Monoclinic ZnCdSiF8 from first principles

ZnCdSiF8 was modelled from Zn2SiF8 (C2/m) by replacing 50% of the Zn by Cd in an ordered pattern.

How was it computed?
Structure relaxed by r2SCAN in the program VASP. Relaxed separately: the hybrid HSE06 (VASP) and PBEsol (Quantum ESPRESSO).

Computing times, on virtual CPUs of a shared Intel Xeon server
Method | k-points | One run
r2SCAN (VASP) | 5×5×6 | not given
r2SCAN (GPAW) | 5×5×6 | 2.2 min on 6 CPUs
PBEsol (Quantum ESPRESSO) | 5×5×6 | not given
mBJ (VASP) | 5×5×6 | not given
HLE17 (VASP) | 5×5×6 | not given
HSE06 (VASP) | 3×3×4 | not given
DD-r2SCANH (VASP) | 3×3×3 | not given
One run is the wall time to compute the 11-atom cell from scratch, at fixed geometry with those k-points, plus any analysis of its bands, orbitals and charges, which differs between methods. One run of DD-r2SCANH (VASP) leaves out the run for its permittivity. Semilocal runs correct the energies, forces and stresses of HSE06 (VASP) for a coarse k-mesh, and a single run's time leaves them out.

The cell's proportions changed by 28% as it relaxed. The HSE06 k-mesh is coarse, which can put its gap about 0.05 eV off.

Where are the atoms?
{"space_group": "Cm (No. 8)", "abc_angstrom": [8.734, 6.735, 4.338], "angles": [90, 104.46, 90], "sites": [["F", "2a", 0.8783, 0, 0.2129], ["F", "2a", 0.1305, 0, 0.7407], ["F", "2a", 0.5846, 0, 0.825], ["F", "2a", 0.3921, 0, 0.2555], ["F", "4b", 0.3859, 0.322, 0.7453], ["F", "4b", 0.1131, 0.1782, 0.205], ["Si", "2a", 0.0039, 0, 0.9835], ["Cd", "2a", 0.6577, 0, 0.3734], ["Zn", "2a", 0.3547, 0, 0.7085]]}

What does the calculation predict?
Property | Method and value
Band gap (eV) | r2SCAN gives 4.82, HSE06 gives 6.28, PBEsol gives 3.97
Formation energy (eV/atom) | r2SCAN gives −2.879, HSE06 gives −2.754, PBEsol gives −2.608
Volume per atom (Å³) | r2SCAN gives 11.23, HSE06 gives 11.65, PBEsol gives 11.46
Harmonic-mean electron mass (m_e) | r2SCAN gives 0.492

In r2SCAN the gap is indirect; the valence edge is mainly F p and Zn d; the conduction edge is mainly Cd s, Zn s and F s. The hybrid DD-r2SCANH in the program VASP disagrees on the band gap, giving 9.36 eV.

What is known of its stability?
At 0 K, the machine-learned potential PET-MAD-S 1.6+D3(BJ) finds no imaginary vibration at the zone centre.